Relaxed structures: KInTe2

One point defect at a time was put into KInTe2: In vacancy; K-on-In antisite; Te vacancy. The perfect cell has 32 atoms. Its lattice was held, and the atoms relaxed.

A neutral In vacancy in KInTe2 (I4/mcm), 32-atom cell, relaxed in r2SCAN (VASP):
{"group": "I-4m2", "cell": {"a": 12.35, "c": 14.782}, "sites": [["In", "2a", 0, 0, 0], ["In", "2c", 0, 0.5, 0.25], ["In", "2d", 0, 0.5, 0.75], ["In", "4e", 0, 0, 0.2474], ["In", "4f", 0, 0.5, 0.0008], ["K", "8g", 0.2418, 0.2418, 0.5], ["K", "8h", 0.2462, 0.2538, 0.25], ["Te", "8i", 0, 0.1761, 0.1216], ["Te", "8i", 0, 0.1842, 0.6451], ["Te", "8i", 0, 0.3252, 0.871], ["Te", "8i", 0, 0.3253, 0.3748]]}

A neutral In vacancy in KInTe2 (I4/mcm), 32-atom cell, relaxed in PBEsol (Quantum ESPRESSO):
{"group": "I-4m2", "cell": {"a": 12.084, "c": 14.525}, "sites": [["In", "2a", 0, 0, 0], ["In", "2c", 0, 0.5, 0.25], ["In", "2d", 0, 0.5, 0.75], ["In", "4e", 0, 0, 0.2456], ["In", "4f", 0, 0.5, 0.5005], ["K", "8g", 0.2427, 0.2427, 0.5], ["K", "8h", 0.2429, 0.2571, 0.25], ["Te", "8i", 0, 0.1826, 0.1198], ["Te", "8i", 0, 0.1949, 0.6545], ["Te", "8i", 0, 0.3171, 0.8674], ["Te", "8i", 0, 0.3199, 0.3747]]}

A neutral K-on-In antisite in KInTe2 (I4/mcm), 32-atom cell, spin-polarized, relaxed in r2SCAN (VASP):
{"group": "I-4m2", "cell": {"a": 12.35, "c": 14.782}, "sites": [["In", "2a", 0, 0, 0], ["In", "2c", 0, 0.5, 0.25], ["In", "2d", 0, 0.5, 0.75], ["In", "4e", 0, 0, 0.2456], ["In", "4f", 0, 0.5, 0.0002], ["K", "2b", 0, 0, 0.5], ["K", "8g", 0.2499, 0.2499, 0], ["K", "8h", 0.2452, 0.2548, 0.25], ["Te", "8i", 0, 0.1765, 0.1212], ["Te", "8i", 0, 0.1925, 0.6541], ["Te", "8i", 0, 0.3251, 0.3753], ["Te", "8i", 0, 0.3256, 0.873]]}

A neutral K-on-In antisite in KInTe2 (I4/mcm), 32-atom cell, spin-polarized, relaxed in PBEsol (Quantum ESPRESSO) (doubtful):
{"group": "I-4m2", "cell": {"a": 12.084, "c": 14.525}, "sites": [["In", "2a", 0, 0, 0], ["In", "2c", 0, 0.5, 0.25], ["In", "2d", 0, 0.5, 0.75], ["In", "4e", 0, 0, 0.2465], ["In", "4f", 0, 0.5, 0.0011], ["K", "2b", 0, 0, 0.5], ["K", "8g", 0.2488, 0.2488, 0.5], ["K", "8h", 0.2452, 0.2548, 0.25], ["Te", "8i", 0, 0.1819, 0.1212], ["Te", "8i", 0, 0.1978, 0.6539], ["Te", "8i", 0, 0.3193, 0.3744], ["Te", "8i", 0, 0.3204, 0.8733]]}

A neutral Te vacancy in KInTe2 (I4/mcm), 32-atom cell, relaxed in r2SCAN (VASP):
{"group": "Imm2", "cell": {"a": 12.35, "b": 14.782, "c": 12.35}, "sites": [["In", "4d", 0, 0.1004, 0.0038], ["In", "4d", 0, 0.1252, 0.4973], ["In", "4d", 0, 0.3678, 0.0048], ["In", "4d", 0, 0.3745, 0.5008], ["K", "8e", 0.2417, 0.3702, 0.7545], ["K", "8e", 0.2487, 0.1236, 0.7471], ["Te", "2a", 0, 0, 0.8011], ["Te", "2b", 0, 0.5, 0.1736], ["Te", "2b", 0, 0.5, 0.8346], ["Te", "4c", 0.1739, 0, 0.4893], ["Te", "4c", 0.1743, 0.5, 0.5021], ["Te", "4d", 0, 0.2481, 0.6727], ["Te", "4d", 0, 0.251, 0.3244], ["Te", "8e", 0.1695, 0.2379, 0.0037]]}

A neutral Te vacancy in KInTe2 (I4/mcm), 32-atom cell, relaxed in PBEsol (Quantum ESPRESSO):
{"group": "Imm2", "cell": {"a": 12.084, "b": 14.525, "c": 12.084}, "sites": [["In", "4d", 0, 0.1008, 0.0026], ["In", "4d", 0, 0.1253, 0.4983], ["In", "4d", 0, 0.3677, 0.0047], ["In", "4d", 0, 0.3747, 0.5027], ["K", "8e", 0.244, 0.3707, 0.7545], ["K", "8e", 0.2496, 0.1237, 0.7465], ["Te", "2a", 0, 0, 0.7949], ["Te", "2b", 0, 0.5, 0.1784], ["Te", "2b", 0, 0.5, 0.8299], ["Te", "4c", 0.179, 0, 0.4905], ["Te", "4c", 0.1799, 0.5, 0.5022], ["Te", "4d", 0, 0.2476, 0.6791], ["Te", "4d", 0, 0.2521, 0.3206], ["Te", "8e", 0.1744, 0.2376, 0.0031]]}
